Crystal record: MoNi2Cu (P4/mmm)

MoNi2Cu was built from MoPt2Cu (P4/mmm) by replacing Pt by Ni.

Structure relaxed by PBEsol in our DFT code. Relaxed separately: the machine-learned potential PET-OMat-S.

Computing times, on virtual CPUs of a shared AMD EPYC server
Method | k-points | One run
PBEsol (our DFT code) | 13×13×5 | 29 s on 1 CPU
r2SCAN (our DFT code) | 13×13×5 | 31 s on 1 CPU
MS-B86bl (VASP) | 13×13×5 | not given
HSE06 (our DFT code) | 11×11×4 | 55 s on 2 CPUs
PET-OMat-S | n/a | under 1 s on 1 CPU
One run is the wall time to compute the 4-atom cell from scratch, at fixed geometry with those k-points, plus any analysis of its bands, orbitals and charges, which differs between methods.

The properties listed below are for a state with no moment on Ni. The plasma energy is the unscreened one, from the bands' slopes on the Fermi surface, which was sampled on a fine grid of its own, and not on the k-mesh. It is not the plasmon's energy, which is shifted by transitions between bands. Among metals that have been measured, Drude fits to optical data mostly come within 10% of such values for simple and noble metals. They are up to about 40% lower for transition metals and their compounds, and lower still for strongly correlated ones. The mean over directions is a root mean square. The resistivity is only the part that phonons cause in a perfect, ordered crystal, by the Boltzmann equation with harmonic phonons and no thermal expansion. In tests, half of 74 compounds measured 1.1 to 2 times r2SCAN's value, or 1.2 to 2.1 times PBEsol's, in part from their defects. A quarter measured more, carbides often several times as much, and a few about a third less than was computed. The mean over directions is the inverse of the mean conductivity, and is near a polycrystal's value.

The crystal is tetragonal (P4/mmm). Its primitive cell in extended XYZ format, in Å:
4
Lattice="2.6003 0 0 0 2.6003 0 0 0 6.9768" pbc="T T T"
Cu 0 0 3.488
Mo 0 0 0
Ni 1.3 1.3 1.825
Ni 1.3 1.3 5.151

Method | Formation energy (eV/atom) | Volume per atom (Å³) | Resistivity from phonons at 300 K (mean over directions), in μΩ cm | Drude plasma energy (mean over directions), in eV
PBEsol | −0.022 | 11.79 | 9.6 | 5.67
PET-OMat-S | −0.008 | 12.23 | n/a | n/a

It has no band gap in PBEsol, and the states at the Fermi level are mainly Ni d and Mo d. It has none in HSE06 either. The force field EAM has no result, as it relaxes the crystal to another structure.

At 0 K, PBEsol finds no imaginary vibration in a supercell of 200 atoms.